Crystal record: BaPb2Bi2 (P-3m1)

BaPb2Bi2 was modelled from BaMg2Bi2 (P-3m1) by replacing Mg by Pb.

Method
Structure relaxed by LDA in the program VASP. Relaxed separately: LAK (VASP) and PBE+D3(BJ) (GPAW).

Computing times, on virtual CPUs of a shared server
Method | k-points | One run
LDA (VASP) | 5×5×3 | not given
PBE+D3(BJ) (GPAW) | 5×5×3 | 97 s on 2 CPUs
LAK (VASP) | 5×5×3 | not given
One run is the wall time to compute the 5-atom cell from scratch, at fixed geometry with those k-points, plus any analysis of its bands, orbitals and charges, which differs between methods.

The cell's proportions changed by 38% as it relaxed. Spin-orbit coupling is left out of the properties listed below, though the crystal holds Bi and Pb.

Structure
data_BaPb2Bi2
_symmetry_space_group_name_H-M 'P-3m1'
_symmetry_Int_Tables_number 164
_cell_length_a 5.565
_cell_length_b 5.565
_cell_length_c 6.813
_cell_angle_alpha 90
_cell_angle_beta 90
_cell_angle_gamma 120
loop_
_atom_site_label
_atom_site_fract_x
_atom_site_fract_y
_atom_site_fract_z
Pb1 0.6667 0.3333 0.2996
Ba1 0 0 0
Bi1 0.3333 0.6667 0.2424

Properties
Method | Band gap (eV) | Formation energy (eV/atom) | Volume per atom (Å³) | Highest TO phonon at Γ (cm⁻¹)
LDA | 0.00 | −0.340 | 36.54 | 86
LAK | 0.26 | n/a | 44.01 | n/a
PBE+D3(BJ) | n/a | −0.312 | 38.20 | n/a

It has no band gap in LDA. The machine-learned potential PET-OMat-S has no result, as it relaxes the crystal to another structure.

Stability
At 0 K, LDA finds no imaginary vibration at the zone centre.